Relaxed structures: InSbSnS

In InSbSnS, every Sb atom was replaced by P, As or Bi. Each began in the structure of InSbSnS, and the atoms and the lattice relaxed within its symmetry.

InPSnS (R3m), relaxed in PBEsol (Quantum ESPRESSO):
{"group": "R3m", "cell": {"a": 4.568, "c": 16.724}, "sites": [["In", "3a", 0, 0, 0.9879], ["P", "3a", 0, 0, 0.6281], ["S", "3a", 0, 0, 0.143], ["Sn", "3a", 0, 0, 0.4708]]}

InBiSnS (R3m), relaxed in PBEsol (Quantum ESPRESSO):
{"group": "R3m", "cell": {"a": 4.82, "c": 18.631}, "sites": [["Bi", "3a", 0, 0, 0.3763], ["In", "3a", 0, 0, 0.997], ["S", "3a", 0, 0, 0.8597], ["Sn", "3a", 0, 0, 0.5373]]}

InAsSnS (R3m), held on the lattice of InSbSnS, relaxed in r2SCAN (VASP):
{"group": "R3m", "cell": {"a": 4.797, "c": 18.588}, "sites": [["As", "3a", 0, 0, 0.3745], ["In", "3a", 0, 0, 0.0063], ["S", "3a", 0, 0, 0.8661], ["Sn", "3a", 0, 0, 0.5233]]}

InAsSnS (R3m), held on the lattice of InSbSnS, relaxed in PBEsol (Quantum ESPRESSO):
{"group": "R3m", "cell": {"a": 4.762, "c": 18.23}, "sites": [["As", "3a", 0, 0, 0.3739], ["In", "3a", 0, 0, 0.0068], ["S", "3a", 0, 0, 0.8643], ["Sn", "3a", 0, 0, 0.5253]]}
